Relaxed structures: Hf2TiVO8

The amount of N in Hf2TiVO8 was varied, by putting it in place of one O atom (next to 1 Hf, 1 Ti and 1 V) in cells of 36, 24 and 12 atoms. In each cell the atoms and the lattice relaxed.

Hf2TiVO8 (Cm), spin-polarized, relaxed in PBEsol (VASP):
{"group": "Cm", "cell": {"a": 12.523, "b": 3.838, "c": 6.705, "beta": 106.41}, "sites": [["Hf", "2a", 0.1994, 0, 0.2816], ["Hf", "2a", 0.3026, 0.5, 0.7204], ["O", "2a", 0.0537, 0, 0.3635], ["O", "2a", 0.1314, 0.5, 0.6924], ["O", "2a", 0.1347, 0, 0.9829], ["O", "2a", 0.2457, 0.5, 0.3569], ["O", "2a", 0.2563, 0, 0.6438], ["O", "2a", 0.3628, 0.5, 0.0206], ["O", "2a", 0.3693, 0, 0.3084], ["O", "2a", 0.4435, 0.5, 0.6294], ["Ti", "2a", 0.096, 0, 0.7028], ["V", "2a", 0.4045, 0.5, 0.2972]]}

N substituting for O (next to 1 Hf, 1 Ti and 1 V) in Hf2TiVO8 (Cm), 4.17% N, spin-polarized, relaxed in PBEsol (VASP):
36
Lattice="-1.9467 -3.8392 6.324 4.3628 1.9908 6.3958 -6.2679 5.7845 -0.001" pbc="T T T"
O -2.175 1.958 1.938
V -1.746 0.239 2.023
O -3.861 3.886 2.24
O 0.014 0.156 2.262
N -1.93 -0.082 3.852
O -1.921 3.831 3.976
O -4.271 1.923 4.061
O -4.259 5.793 4.116
O -5.937 3.85 4.345
Ti -0.162 -0.051 4.431
O 0.323 1.962 4.44
Ti -0.128 3.829 4.442
Hf -3.887 -0.019 4.532
Hf -3.868 3.851 4.593
Hf 2.393 1.928 4.683
O -0.249 -0.011 6.242
O -6.424 1.961 6.218
O -0.182 3.955 6.253
O -3.713 0.053 6.502
O -3.644 3.846 6.507
O 2.498 1.881 6.621
Hf -0.008 0.065 8.147
Hf -6.216 2.004 8.137
V -3.757 0.174 8.237
Hf 0.019 3.94 8.165
O 2.122 -0.086 8.332
O -4.134 2.015 8.348
V -3.714 4.009 8.294
O 0.426 -1.868 8.633
O 0.434 2.004 8.594
O -1.949 0.122 8.672
O -1.944 3.946 8.662
O -3.86 3.879 10.401
O 0.052 0.033 10.486
O -1.608 2.002 10.733
Ti -2.067 3.873 10.816

N substituting for O (next to 1 Hf, 1 Ti and 1 V) in Hf2TiVO8 (Cm), 6.25% N, spin-polarized, relaxed in PBEsol (VASP):
24
Lattice="-6.3244 1.9762 -0.0624 -0.0474 7.7498 -0.0659 1.9544 -3.832 -6.2917" pbc="T T T"
O 0.126 3.983 -6.193
O 0.08 0.126 -6.12
Hf -2.362 1.954 -4.6
Hf -2.488 5.835 -4.605
V 0.087 3.76 -4.469
O -0.279 -1.855 -4.371
O -0.302 1.992 -4.408
V 0.219 -0.165 -4.297
O -1.969 3.909 -4.155
O -2.041 0.023 -4.104
O -4.374 1.872 -4.144
O -4.435 5.753 -4.106
N 0.009 0.129 -2.473
O -0.04 3.968 -2.408
O -2.383 2.013 -2.292
O -2.401 5.874 -2.307
O -4.098 7.791 -2.074
Ti -4.539 2.063 -1.956
O -4.055 3.935 -2.014
Ti -4.564 5.935 -2.013
Hf -1.965 0.079 -1.813
Hf -1.996 3.951 -1.751
O -4.622 1.947 -0.156
O -4.614 5.854 -0.211

N substituting for O (next to 1 Hf, 1 Ti and 1 V) in Hf2TiVO8 (Cm), 12.5% N, spin-polarized, relaxed in PBEsol (VASP):
12
Lattice="0.0179 -3.8973 0.0406 6.3223 1.9188 0.0472 -1.9141 -0.0582 6.2631" pbc="T T T"
O 4.469 -1.893 0.305
Hf 2.037 -0.083 1.808
O 4.174 -0.015 1.986
V 4.622 -2.248 2.106
O 2.431 -2.02 2.244
O 0.026 -0.175 2.21
N 4.418 -1.92 3.908
O 2.039 -0.021 4.074
O 0.372 -1.985 4.337
Ti -0.127 0.047 4.383
Hf 2.434 -1.959 4.634
O -0.184 -0.061 6.179
